Relaxed structures: Sc2RhGa8

One point defect at a time was put into Sc2RhGa8: Sc vacancy; Ga vacancy (site 1 of 3). The perfect cell has 33 atoms. Its lattice was held, and the atoms relaxed.

Sc2RhGa8 (P4/mmm), relaxed in r2SCAN:
{"group": "P4/mmm", "cell": {"a": 4.154, "c": 10.739}, "sites": [["Ga", "2e", 0, 0.5, 0.5], ["Ga", "2h", 0.5, 0.5, 0.3075], ["Ga", "4i", 0, 0.5, 0.1294], ["Rh", "1a", 0, 0, 0], ["Sc", "2g", 0, 0, 0.3135]]}

Sc2RhGa8 (started in P4/mmm), relaxed in PBEsol (doubtful: it relaxed to a cell whose proportions differ from the given one's by over 8%):
{"group": "Cmmm", "cell": {"a": 5.848, "b": 5.849, "c": 10.67}, "sites": [["Ga", "4f", 0.25, 0.25, 0.5], ["Ga", "4l", 0, 0.5, 0.3094], ["Ga", "8m", 0.25, 0.25, 0.1302], ["Rh", "2a", 0, 0, 0], ["Sc", "4k", 0, 0, 0.3135]]}

Sc2RhGa8 (P4/mmm), relaxed in r2SCAN+D3(BJ)-ATM:
{"group": "P4/mmm", "cell": {"a": 4.134, "c": 10.703}, "sites": [["Ga", "2e", 0, 0.5, 0.5], ["Ga", "2h", 0.5, 0.5, 0.3078], ["Ga", "4i", 0, 0.5, 0.1299], ["Rh", "1a", 0, 0, 0], ["Sc", "2g", 0, 0, 0.3138]]}

A neutral Sc vacancy in Sc2RhGa8 (P4/mmm), 33-atom cell, relaxed in r2SCAN:
{"group": "Cmm2", "cell": {"a": 5.875, "b": 17.623, "c": 10.739}, "sites": [["Ga", "2b", 0, 0.5, 0.3091], ["Ga", "2b", 0, 0.5, 0.6905], ["Ga", "4c", 0.25, 0.25, 0.1309], ["Ga", "4c", 0.25, 0.25, 0.4999], ["Ga", "4c", 0.25, 0.25, 0.8729], ["Ga", "4e", 0, 0.1608, 0.3072], ["Ga", "4e", 0, 0.1668, 0.693], ["Ga", "8f", 0.2383, 0.08, 0.4895], ["Ga", "8f", 0.245, 0.0801, 0.1361], ["Ga", "8f", 0.2485, 0.4162, 0.8719], ["Rh", "2a", 0, 0, 0.9969], ["Rh", "4e", 0, 0.3336, 0.0028], ["Sc", "2a", 0, 0, 0.6863], ["Sc", "4e", 0, 0.3324, 0.3138], ["Sc", "4e", 0, 0.3331, 0.6862]]}

A neutral Sc vacancy in Sc2RhGa8 (P4/mmm), 33-atom cell, relaxed in PBEsol (doubtful: it relaxed to a cell whose proportions differ from the given one's by over 8%):
{"group": "Cmm2", "cell": {"a": 5.849, "b": 17.544, "c": 10.67}, "sites": [["Ga", "2b", 0, 0.5, 0.3102], ["Ga", "2b", 0, 0.5, 0.6884], ["Ga", "4c", 0.25, 0.25, 0.1319], ["Ga", "4c", 0.25, 0.25, 0.4998], ["Ga", "4c", 0.25, 0.25, 0.8721], ["Ga", "4e", 0, 0.1614, 0.3086], ["Ga", "4e", 0, 0.1666, 0.691], ["Ga", "8f", 0.2395, 0.0802, 0.4903], ["Ga", "8f", 0.2449, 0.0803, 0.1367], ["Ga", "8f", 0.2484, 0.4162, 0.8709], ["Rh", "2a", 0, 0, 0.9966], ["Rh", "4e", 0, 0.3337, 0.0029], ["Sc", "2a", 0, 0, 0.6864], ["Sc", "4e", 0, 0.3326, 0.3139], ["Sc", "4e", 0, 0.3329, 0.6864]]}

A neutral Sc vacancy in Sc2RhGa8 (P4/mmm), 33-atom cell, relaxed in r2SCAN+D3(BJ)-ATM:
{"group": "Cmm2", "cell": {"a": 5.847, "b": 17.54, "c": 10.703}, "sites": [["Ga", "2b", 0, 0.5, 0.3095], ["Ga", "2b", 0, 0.5, 0.6901], ["Ga", "4c", 0.25, 0.25, 0.1314], ["Ga", "4c", 0.25, 0.25, 0.5], ["Ga", "4c", 0.25, 0.25, 0.8725], ["Ga", "4e", 0, 0.1608, 0.3076], ["Ga", "4e", 0, 0.1668, 0.6926], ["Ga", "8f", 0.2384, 0.0799, 0.4894], ["Ga", "8f", 0.2449, 0.0801, 0.1368], ["Ga", "8f", 0.2485, 0.4162, 0.8714], ["Rh", "2a", 0, 0, 0.9969], ["Rh", "4e", 0, 0.3337, 0.003], ["Sc", "2a", 0, 0, 0.6859], ["Sc", "4e", 0, 0.3322, 0.3141], ["Sc", "4e", 0, 0.3332, 0.6857]]}

A neutral Ga vacancy (site 1 of 3) in Sc2RhGa8 (P4/mmm), 33-atom cell, relaxed in r2SCAN:
{"group": "P2/m", "cell": {"a": 5.875, "b": 10.739, "c": 9.288, "beta": 108.44}, "sites": [["Ga", "1e", 0.5, 0.5, 0], ["Ga", "2i", 0, 0.1337, 0], ["Ga", "2j", 0.5, 0.1296, 0], ["Ga", "2l", 0.5, 0.3084, 0.5], ["Ga", "2n", 0.1531, 0.5, 0.3224], ["Ga", "2n", 0.3433, 0.5, 0.6568], ["Ga", "4o", 0.1656, 0.3154, 0.8361], ["Ga", "4o", 0.1673, 0.1296, 0.334], ["Ga", "4o", 0.3299, 0.1288, 0.6704], ["Rh", "1c", 0, 0, 0.5], ["Rh", "2m", 0.3282, 0, 0.1643], ["Sc", "2k", 0, 0.313, 0.5], ["Sc", "4o", 0.3367, 0.3127, 0.1681]]}

A neutral Ga vacancy (site 1 of 3) in Sc2RhGa8 (P4/mmm), 33-atom cell, relaxed in PBEsol (doubtful: it relaxed to a cell whose proportions differ from the given one's by over 8%):
{"group": "P2/m", "cell": {"a": 5.849, "b": 10.67, "c": 9.247, "beta": 108.44}, "sites": [["Ga", "1e", 0.5, 0.5, 0], ["Ga", "2i", 0, 0.1343, 0], ["Ga", "2j", 0.5, 0.1306, 0], ["Ga", "2l", 0.5, 0.3098, 0.5], ["Ga", "2n", 0.1563, 0.5, 0.3237], ["Ga", "2n", 0.3416, 0.5, 0.6581], ["Ga", "4o", 0.1651, 0.3174, 0.8365], ["Ga", "4o", 0.1672, 0.1304, 0.3339], ["Ga", "4o", 0.33, 0.1297, 0.6705], ["Rh", "1c", 0, 0, 0.5], ["Rh", "2m", 0.3283, 0, 0.1643], ["Sc", "2k", 0, 0.3131, 0.5], ["Sc", "4o", 0.3372, 0.3127, 0.1683]]}

A neutral Ga vacancy (site 1 of 3) in Sc2RhGa8 (P4/mmm), 33-atom cell, relaxed in r2SCAN+D3(BJ)-ATM:
{"group": "P2/m", "cell": {"a": 5.847, "b": 10.703, "c": 9.244, "beta": 108.43}, "sites": [["Ga", "1e", 0.5, 0.5, 0], ["Ga", "2i", 0, 0.1343, 0], ["Ga", "2j", 0.5, 0.1301, 0], ["Ga", "2l", 0.5, 0.3086, 0.5], ["Ga", "2n", 0.1531, 0.5, 0.3224], ["Ga", "2n", 0.343, 0.5, 0.657], ["Ga", "4o", 0.1656, 0.3159, 0.8361], ["Ga", "4o", 0.1673, 0.1301, 0.334], ["Ga", "4o", 0.33, 0.1293, 0.6705], ["Rh", "1c", 0, 0, 0.5], ["Rh", "2m", 0.3281, 0, 0.1643], ["Sc", "2k", 0, 0.3134, 0.5], ["Sc", "4o", 0.3364, 0.3133, 0.168]]}
